Relaxed structures: ScGa5N6

In ScGa5N6, one N atom in 18 (site 2 of 6) was replaced by C or As. All runs used one cell of 36 atoms, in which the atoms and the lattice relaxed.

ScGa5N6 (P3m1), relaxed in HSE06 (VASP):
{"group": "P3m1", "cell": {"a": 3.231, "c": 15.749}, "sites": [["Ga", "1b", "1/3", "2/3", 0.1738], ["Ga", "1b", "1/3", "2/3", 0.5003], ["Ga", "1b", "1/3", "2/3", 0.8265], ["Ga", "1c", "2/3", "1/3", 0.337], ["Ga", "1c", "2/3", "1/3", 0.6635], ["N", "1b", "1/3", "2/3", 0.0506], ["N", "1b", "1/3", "2/3", 0.3758], ["N", "1b", "1/3", "2/3", 0.7022], ["N", "1c", "2/3", "1/3", 0.2126], ["N", "1c", "2/3", "1/3", 0.5391], ["N", "1c", "2/3", "1/3", 0.8666], ["Sc", "1c", "2/3", "1/3", 0.0021]]}

C substituting for N (site 2 of 6) in ScGa5N6 (P3m1), 1 in 18, spin-polarized, relaxed in HSE06 (VASP):
{"group": "P31m", "cell": {"a": 5.625, "c": 15.697}, "sites": [["C", "1a", 0, 0, 0.1418], ["Ga", "1a", 0, 0, 0.3349], ["Ga", "1a", 0, 0, 0.6626], ["Ga", "2b", "1/3", "2/3", 0.3364], ["Ga", "2b", "1/3", "2/3", 0.6628], ["Ga", "3c", 0, 0.3324, 0.826], ["Ga", "3c", 0, 0.333, 0.4993], ["Ga", "3c", 0, 0.3443, 0.1721], ["N", "1a", 0, 0, 0.4605], ["N", "1a", 0, 0, 0.7872], ["N", "2b", "1/3", "2/3", 0.1321], ["N", "2b", "1/3", "2/3", 0.4613], ["N", "2b", "1/3", "2/3", 0.7879], ["N", "3c", 0, 0.3302, 0.9498], ["N", "3c", 0, 0.3334, 0.6243], ["N", "3c", 0, 0.3353, 0.298], ["Sc", "1a", 0, 0, 0.9993], ["Sc", "2b", "1/3", "2/3", 0.997]]}

C substituting for N (site 2 of 6) in ScGa5N6 (P3m1), 1 in 18, spin-polarized, relaxed in PBEsol (VASP):
{"group": "P31m", "cell": {"a": 5.617, "c": 15.687}, "sites": [["C", "1a", 0, 0, 0.1419], ["Ga", "1a", 0, 0, 0.3346], ["Ga", "1a", 0, 0, 0.6627], ["Ga", "2b", "1/3", "2/3", 0.3359], ["Ga", "2b", "1/3", "2/3", 0.6631], ["Ga", "3c", 0, 0.3323, 0.8266], ["Ga", "3c", 0, 0.3329, 0.4993], ["Ga", "3c", 0, 0.3424, 0.1713], ["N", "1a", 0, 0, 0.4602], ["N", "1a", 0, 0, 0.7873], ["N", "2b", "1/3", "2/3", 0.1321], ["N", "2b", "1/3", "2/3", 0.4608], ["N", "2b", "1/3", "2/3", 0.7881], ["N", "3c", 0, 0.3301, 0.9501], ["N", "3c", 0, 0.3335, 0.6242], ["N", "3c", 0, 0.3352, 0.2978], ["Sc", "1a", 0, 0, 0.0005], ["Sc", "2b", "1/3", "2/3", 0.9976]]}

C substituting for N (site 2 of 6) in ScGa5N6 (P3m1), 1 in 18, spin-polarized, relaxed in r2SCAN (VASP):
{"group": "P31m", "cell": {"a": 5.633, "c": 15.737}, "sites": [["C", "1a", 0, 0, 0.142], ["Ga", "1a", 0, 0, 0.3349], ["Ga", "1a", 0, 0, 0.6627], ["Ga", "2b", "1/3", "2/3", 0.3362], ["Ga", "2b", "1/3", "2/3", 0.6629], ["Ga", "3c", 0, 0.3324, 0.8262], ["Ga", "3c", 0, 0.333, 0.4993], ["Ga", "3c", 0, 0.3433, 0.1719], ["N", "1a", 0, 0, 0.4603], ["N", "1a", 0, 0, 0.7872], ["N", "2b", "1/3", "2/3", 0.1323], ["N", "2b", "1/3", "2/3", 0.461], ["N", "2b", "1/3", "2/3", 0.7879], ["N", "3c", 0, 0.3299, 0.9497], ["N", "3c", 0, 0.3334, 0.6242], ["N", "3c", 0, 0.3352, 0.2978], ["Sc", "1a", 0, 0, 0], ["Sc", "2b", "1/3", "2/3", 0.9974]]}

As substituting for N (site 2 of 6) in ScGa5N6 (P3m1), 1 in 18, relaxed in HSE06 (VASP):
{"group": "P31m", "cell": {"a": 5.657, "c": 15.98}, "sites": [["As", "1a", 0, 0, 0.1131], ["Ga", "1a", 0, 0, 0.3387], ["Ga", "1a", 0, 0, 0.6664], ["Ga", "2b", "1/3", "2/3", 0.3436], ["Ga", "2b", "1/3", "2/3", 0.6594], ["Ga", "3c", 0, 0.33, 0.5019], ["Ga", "3c", 0, 0.3542, 0.8223], ["Ga", "3c", 0, 0.3683, 0.1821], ["N", "1a", 0, 0, 0.4626], ["N", "1a", 0, 0, 0.7938], ["N", "2b", "1/3", "2/3", 0.1412], ["N", "2b", "1/3", "2/3", 0.4663], ["N", "2b", "1/3", "2/3", 0.7806], ["N", "3c", 0, 0.3294, 0.625], ["N", "3c", 0, 0.3372, 0.3052], ["N", "3c", 0, 0.3614, 0.9429], ["Sc", "1a", 0, 0, 0.9496], ["Sc", "2b", "1/3", "2/3", 0.0025]]}

As substituting for N (site 2 of 6) in ScGa5N6 (P3m1), 1 in 18, relaxed in PBEsol (VASP):
{"group": "P31m", "cell": {"a": 5.645, "c": 15.99}, "sites": [["As", "1a", 0, 0, 0.1109], ["Ga", "1a", 0, 0, 0.3387], ["Ga", "1a", 0, 0, 0.6668], ["Ga", "2b", "1/3", "2/3", 0.3435], ["Ga", "2b", "1/3", "2/3", 0.6596], ["Ga", "3c", 0, 0.3299, 0.502], ["Ga", "3c", 0, 0.3543, 0.8228], ["Ga", "3c", 0, 0.3671, 0.182], ["N", "1a", 0, 0, 0.4624], ["N", "1a", 0, 0, 0.7941], ["N", "2b", "1/3", "2/3", 0.1411], ["N", "2b", "1/3", "2/3", 0.4662], ["N", "2b", "1/3", "2/3", 0.7807], ["N", "3c", 0, 0.3293, 0.625], ["N", "3c", 0, 0.3368, 0.305], ["N", "3c", 0, 0.3626, 0.9432], ["Sc", "1a", 0, 0, 0.9488], ["Sc", "2b", "1/3", "2/3", 0.0031]]}

As substituting for N (site 2 of 6) in ScGa5N6 (P3m1), 1 in 18, relaxed in r2SCAN (VASP):
{"group": "P31m", "cell": {"a": 5.666, "c": 16.024}, "sites": [["As", "1a", 0, 0, 0.1126], ["Ga", "1a", 0, 0, 0.339], ["Ga", "1a", 0, 0, 0.6665], ["Ga", "2b", "1/3", "2/3", 0.3436], ["Ga", "2b", "1/3", "2/3", 0.6595], ["Ga", "3c", 0, 0.33, 0.502], ["Ga", "3c", 0, 0.3536, 0.8223], ["Ga", "3c", 0, 0.3669, 0.1821], ["N", "1a", 0, 0, 0.4626], ["N", "1a", 0, 0, 0.7937], ["N", "2b", "1/3", "2/3", 0.1414], ["N", "2b", "1/3", "2/3", 0.4662], ["N", "2b", "1/3", "2/3", 0.7806], ["N", "3c", 0, 0.3294, 0.6249], ["N", "3c", 0, 0.3369, 0.3052], ["N", "3c", 0, 0.362, 0.9428], ["Sc", "1a", 0, 0, 0.9499], ["Sc", "2b", "1/3", "2/3", 0.0028]]}
